Mn2CO4 (Fddd)

The starting structure is that of Cr2SiO4 (Fddd), with Cr replaced by Mn, and Si replaced by C.

Method
VASP relaxed the atoms and the lattice in PBE+U, with PBE PAW potentials (C, O, Mn_pv), a 520 eV cutoff, Gaussian smearing of 0.05 eV, U = 3.9 eV on Mn d and 5×5×5 k-points along the computed cell's own vectors. r2SCAN was run once at that geometry, with no U, from the same starting spins. The spins are collinear and spin–orbit coupling is left out, so no moment has an orbital part. An atom's moment is the part within a sphere round it, so the atoms' moments needn't add up to the cell's. In a test, such moments on V to Ni lay typically 0.2 to 0.4 μB from measured ordered moments. In a test, a search of spin orders like the one below ended with antiparallel spins for three in four known antiferromagnets, and with parallel ones for seven in eight ferromagnets.

Computing times, on virtual CPUs of a shared server
Method | k-points | Work | Runs | Total CPU time
PBE+U (VASP) | 5×5×5 | 1 cell of 14 atoms, relaxed | 6 | 30 min
r2SCAN (VASP) | 5×5×5 | 1 cell of 14 atoms, fixed geometry | 1 | 14 min
A total includes any relaxation, mostly from another method's geometry, and further runs for band edges, spin states, other properties or references, whose cells and meshes can differ.

The PBE+U formation energy is against the pure elements, each relaxed by the same method but with no U on Mn. It includes the fitted corrections of Wang et al. (2021) that the Materials Project uses: −0.687 eV for each O and −1.668 eV for each Mn. In a test on known compounds, such values lay typically 0.05 eV per atom from measured enthalpies, and over 0.18 in one case of ten. It doesn't show whether the crystal is stable against other compounds.

Results
Net spin moment of the 14-atom cell: PBE+U gives 0.00 μB, r2SCAN gives 0.00 μB
Formation energy: PBE+U gives −1.849 eV/atom
Volume: PBE+U gives 10.13 Å³ per atom

In PBE+U the state given has antiparallel spins that cancel, and a gap at the computed k-points. Its spins started with sizes of 5 μB on Mn. The crystal was first relaxed from a start with parallel spins, and two other patterns of signs were then tried at that geometry. The lower lay 49 meV per atom of Mn below the first state, so it was relaxed in its turn and is the one given. The first had parallel spins, with a net moment of 20.00 μB for this cell. An order that wasn't tried may lie lower. The relaxation kept the symmetry of the atoms and their starting spins. Any distortions of under 0.02 Å were then averaged out.

Structure
The crystal is orthorhombic (Fddd). Its 14-atom cell in extended XYZ format, in Å:
14
Lattice="0 4.5564 5.697 2.7312 0 5.697 2.7312 4.5564 0" pbc="T T T"
C 1.366 2.278 2.849
C 0 0 0
O 2.183 3.133 3.626
O 2.183 5.98 7.768
O 3.279 3.133 7.768
O 3.279 5.98 3.626
O 4.645 8.258 10.616
O 4.645 5.411 6.475
O 3.549 5.411 10.616
O 3.549 8.258 6.475
Mn 4.097 8.556 8.546
Mn 2.731 6.278 5.697
Mn 4.097 5.113 8.546
Mn 2.731 2.835 5.697

Spin moments in μB, in the same order of atoms:
PBE+U: 0.00 0.00 −0.02 0.02 −0.02 0.02 0.02 −0.02 −0.02 0.02 4.60 4.60 −4.60 −4.60
r2SCAN: 0.00 0.00 −0.03 0.03 −0.03 0.03 0.03 −0.03 −0.03 0.03 4.51 4.51 −4.51 −4.51